LuSe3 (Cmcm)

This crystal was derived from ScSe3 (Cmcm) by replacing Sc by Lu.

The geometry is from r2SCAN+D3(BJ) (VASP, 500 eV cutoff) under symmetry constraints. Values from rev-vdW-DF2 (VASP) follow a separate relaxation.

Computing times, on virtual CPUs of a shared Intel Xeon server
Method | k-points | One run
r2SCAN+D3(BJ) (VASP) | 9×9×9 | not given
r2SCAN+D3(BJ) (GPAW) | 9×9×9 | 20 min on 8 CPUs
rev-vdW-DF2 (VASP) | 9×9×9 | not given
mBEEF (VASP) | 9×9×9 | not given
One run is the wall time to compute the 8-atom cell from scratch, at fixed geometry with those k-points, plus any analysis of its bands, orbitals and charges, which differs between methods.

The density of states is a broadened average over interpolated bands, and can be 20% or more from the value at the Fermi level itself.

The crystal is orthorhombic (Cmcm). Its primitive cell in POSCAR format:
LuSe3
1.0
0 -3.8464 0
0 0 -3.8458
11.9812 0 -1.9229
Lu Se
2 6
Direct
0.25 0.829 0.342
0.75 0.171 0.658
0.25 0.7061 0.5879
0.75 0.2939 0.4121
0.25 0.4263 0.1473
0.75 0.5737 0.8527
0.25 0.0736 0.8528
0.75 0.9264 0.1472

Method | Formation energy (eV/atom) | Volume per atom (Å³) | Density of states at E_F (states/eV per atom)
r2SCAN+D3(BJ) | −1.288 | 22.15 | 0.17
rev-vdW-DF2 | −1.149 | 22.37 | 0.21

It has no band gap in r2SCAN+D3(BJ), and the states at the Fermi level are mainly Se p.